Relaxed structures: Co2NiSi6

Films of Co2NiSi6 were cut with (001) or (110) faces. Each has the bulk's composition, and bare surfaces. Indices refer to the conventional cell of the ordered crystal (Immm). On the cubic axes of the simpler crystal in which Co and Ni aren't told apart, (001) is of the type {110} and (110) is of the type {111}. The in-plane lattice was held at the bulk's, and all atoms relaxed.

The (110) surface of Co2NiSi6 (Immm), 9.2 Å film, relaxed in LDA (VASP):
27
Lattice="6.4858 0.0001 0 -3.2372 5.6202 0 0 0 20.6628" pbc="T T F"
Si 4.841 0.964 6.545
Si 1.612 2.789 6.548
Si -1.581 4.676 6.545
Co 2.699 0.933 7.241
Co -0.538 2.804 7.241
Ni 2.709 4.686 7.222
Si 0.547 0.946 8.022
Si 3.79 2.796 8.035
Si 0.531 4.68 8.035
Si 2.729 0.931 9.517
Si -0.555 2.83 9.517
Si 2.7 4.671 9.536
Ni 0.541 0.936 10.331
Co 3.779 2.814 10.331
Co 0.552 4.679 10.331
Si 4.839 0.941 11.146
Si 1.631 2.822 11.127
Si -1.6 4.663 11.146
Si 0.536 0.927 12.64
Si 3.8 2.813 12.628
Si 0.541 4.697 12.628
Co 4.869 0.939 13.422
Ni 1.622 2.806 13.44
Co -1.616 4.688 13.422
Si 2.727 0.908 14.118
Si -0.574 2.816 14.118
Si 2.719 4.704 14.114
